Trigonal NbPtSSe3 from first principles

This crystal was derived from VPtSSe3 (P3m1; itself made from PtSe2 by substitution) by replacing V by Nb.

Method
PBE+D3(BJ): plane-wave DFT (VASP), gave the structure
r2SCAN+D3(BJ): meta-GGA DFT (our DFT code), relaxed for itself
PBEsol+D3(BJ)-ATM: plane-wave DFT (our DFT code), relaxed for itself

Computing times, on virtual CPUs of a shared Intel Xeon (Granite Rapids) server
Method | k-points | One run
PBE+D3(BJ) (VASP) | 11×11×4 | not given
PBEsol+D3(BJ)-ATM (our DFT code) | 11×11×4 | 32 s on 1 CPU
r2SCAN+D3(BJ) (our DFT code) | 11×11×4 | 2 min on 1 CPU
One run is the wall time to compute the 6-atom cell from scratch, at fixed geometry with those k-points, plus any analysis of its bands, orbitals and charges, which differs between methods.

The density of states is a broadened average over interpolated bands, and can be 20% or more from the value at the Fermi level itself. The formation energy's elemental references include the S8 molecule.

Properties
Property | Method and value
Formation energy (eV/atom) | PBE+D3(BJ) gives −0.620, r2SCAN+D3(BJ) gives −0.739, PBEsol+D3(BJ)-ATM gives −0.641
Volume per atom (Å³) | PBE+D3(BJ) gives 20.45, r2SCAN+D3(BJ) gives 21.48, PBEsol+D3(BJ)-ATM gives 19.24
Density of states at E_F (states/eV per atom) | PBE+D3(BJ) gives 0.48, r2SCAN+D3(BJ) gives 0.41, PBEsol+D3(BJ)-ATM gives 0.51

It has no band gap in PBE+D3(BJ), and the states at the Fermi level are mainly Nb d and Se p.

Structure
The crystal is trigonal (P3m1). Its primitive cell in extended XYZ format, in Å:
6
Lattice="3.0876 0 -1.7826 -3.0876 0 -1.7826 0 11.1445 0" pbc="T T T"
S -1.029 1.535 -1.783
Nb 0 0.104 0
Se 1.029 4.14 -1.783
Se 1.029 9.61 -1.783
Se -1.029 6.935 -1.783
Pt 0 5.538 0